Relaxed structures: Hf2SSeTe2

One point defect at a time was put into Hf2SSeTe2: S vacancy; F interstitial; H interstitial. The perfect cell has 24 atoms. Its lattice was held, and the atoms relaxed.

Hf2SSeTe2 (P3m1), relaxed in PBE+D3(BJ) (VASP):
{"group": "P3m1", "cell": {"a": 3.768, "c": 12.606}, "sites": [["Hf", "1b", "1/3", "2/3", 0.0203], ["Hf", "1b", "1/3", "2/3", 0.4735], ["S", "1c", "2/3", "1/3", 0.3705], ["Se", "1a", 0, 0, 0.1406], ["Te", "1a", 0, 0, 0.6241], ["Te", "1c", "2/3", "1/3", 0.8711]]}

A neutral S vacancy in Hf2SSeTe2 (P3m1), 24-atom cell, relaxed in PBE+D3(BJ) (VASP):
{"group": "P3m1", "cell": {"a": 7.537, "c": 12.606}, "sites": [["Hf", "1b", "1/3", "2/3", 0.5234], ["Hf", "1b", "1/3", "2/3", 0.9789], ["Hf", "3d", 0.3333, 0.1667, 0.9816], ["Hf", "3d", 0.3397, 0.1698, 0.5238], ["S", "3d", 0.5004, 0.0009, 0.6289], ["Se", "1c", "2/3", "1/3", 0.8612], ["Se", "3d", 0.1657, 0.3313, 0.8597], ["Te", "1a", 0, 0, 0.1304], ["Te", "1c", "2/3", "1/3", 0.3744], ["Te", "3d", 0.0017, 0.5008, 0.1302], ["Te", "3d", 0.1648, 0.3297, 0.3765]]}

A neutral F interstitial in Hf2SSeTe2 (P3m1), 24-atom cell, relaxed in PBE+D3(BJ) (VASP):
{"group": "P3m1", "cell": {"a": 7.537, "c": 12.606}, "sites": [["F", "1a", 0, 0, 0.711], ["Hf", "1a", 0, 0, 0.5553], ["Hf", "1a", 0, 0, 0.9728], ["Hf", "3d", 0.5, 0.0001, 0.9798], ["Hf", "3d", 0.5009, 0.0018, 0.5135], ["S", "1c", "2/3", "1/3", 0.6182], ["S", "3d", 0.1849, 0.3698, 0.6203], ["Se", "1b", "1/3", "2/3", 0.8604], ["Se", "3d", 0.3415, 0.1707, 0.8595], ["Te", "1b", "1/3", "2/3", 0.3597], ["Te", "1c", "2/3", "1/3", 0.1324], ["Te", "3d", 0.1646, 0.3293, 0.1266], ["Te", "3d", 0.3136, 0.1568, 0.3734]]}

A neutral H interstitial in Hf2SSeTe2 (P3m1), 24-atom cell, relaxed in PBE+D3(BJ) (VASP):
25
Lattice="7.5367 0 0 -3.7684 6.527 0 0 0 12.6057" pbc="T T T"
H 0 1.331 1.468
Te 3.768 4.427 1.531
Te 2.024 1.095 1.588
Te 5.513 1.095 1.588
Te 0 4.368 1.557
Te 0 0.039 4.673
Te 3.768 0.027 4.69
Te -1.888 3.302 4.675
Te 1.888 3.302 4.675
Hf 0 2.213 6.57
Hf 3.768 2.213 6.572
Hf -1.886 5.474 6.574
Hf 1.886 5.474 6.574
S 1.881 1.124 7.872
S 5.656 1.124 7.872
S 0 4.387 7.872
S 3.768 4.386 7.879
Se 3.768 0.049 10.736
Se -1.856 3.293 10.728
Se 1.856 3.293 10.728
Se 0 0.042 10.776
Hf 3.768 2.243 12.22
Hf 0 2.236 12.303
Hf -1.881 5.455 12.253
Hf 1.881 5.455 12.253
